Relaxed structures: IrBi2

Films of IrBi2 with (001) faces were cut to different thicknesses. Each has the bulk's composition, and bare surfaces. The in-plane lattice was held at the bulk's, and all atoms relaxed.

The (001) surface of IrBi2 (C2/m), 5.8 Å film, relaxed in PBEsol (doubtful: the cells may differ in a second way, such as a distortion that only some of them made, so their differences needn't come from the stated change):
6
Lattice="6.7776 -0.016 0 -1.2329 3.9138 0 0 0 16.8553" pbc="T T F"
Bi 2.866 0.903 6.573
Bi 5.919 1.865 7.167
Ir 3.694 3.315 7.643
Ir 3.366 1.06 9.212
Bi 1.141 2.511 9.688
Bi 4.194 3.472 10.283

The (001) surface of IrBi2 (C2/m), 5.8 Å film, relaxed in r2SCAN (doubtful: the cells may differ in a second way, such as a distortion that only some of them made, so their differences needn't come from the stated change):
6
Lattice="7.1066 0.1082 0 -1.2211 3.8762 0 0 0 16.8553" pbc="T T F"
Bi 3.276 1.032 6.518
Bi 6.331 1.994 7.158
Ir 4.062 3.41 7.677
Ir 3.422 1.078 9.178
Bi 1.153 2.494 9.697
Bi 4.208 3.456 10.337

The (001) surface of IrBi2 (C2/m), 11.7 Å film, relaxed in PBEsol:
12
Lattice="6.7776 -0.016 0 -1.2329 3.9138 0 0 0 22.6893" pbc="T T F"
Bi 2.823 0.889 6.496
Bi 5.812 1.831 7.339
Ir 3.467 3.243 7.603
Ir 4.059 1.279 9.454
Bi 1.652 2.672 9.564
Bi 4.977 3.719 10.445
Bi 3.599 1.134 12.245
Bi 0.146 2.197 13.126
Ir 4.518 3.574 13.235
Ir 5.109 1.609 15.087
Bi 2.764 3.022 15.35
Bi 0.208 0.066 16.193

The (001) surface of IrBi2 (C2/m), 11.7 Å film, relaxed in r2SCAN:
12
Lattice="7.1066 0.1082 0 -1.2211 3.8762 0 0 0 22.6893" pbc="T T F"
Bi 3.145 0.991 6.156
Bi 5.985 1.885 7.318
Ir 3.598 3.264 7.483
Ir 4.301 1.355 9.449
Bi 1.902 2.73 9.489
Bi 5.248 3.784 10.445
Bi 3.834 1.208 12.244
Bi 0.073 2.154 13.2
Ir 4.781 3.637 13.241
Ir 5.483 1.727 15.206
Bi 3.097 3.106 15.371
Bi 0.051 0.016 16.533

The (001) surface of IrBi2 (C2/m), 17.5 Å film, relaxed in PBEsol:
18
Lattice="6.7776 -0.016 0 -1.2329 3.9138 0 0 0 28.5233" pbc="T T F"
Bi 2.877 0.906 6.608
Bi 5.883 1.853 7.392
Ir 3.549 3.269 7.683
Ir 4.127 1.3 9.518
Bi 1.74 2.699 9.675
Bi 5.074 3.749 10.455
Bi 3.755 1.183 12.317
Bi 0.307 2.248 13.158
Ir 4.701 3.632 13.275
Ir 5.391 1.698 15.248
Bi 3.008 3.099 15.366
Bi 0.792 0.25 16.206
Bi 5.018 1.581 18.068
Bi 1.575 2.647 18.848
Ir 0.42 0.132 19.005
Ir -0.235 2.077 20.84
Bi 4.209 3.477 21.131
Bi 1.67 0.526 21.915
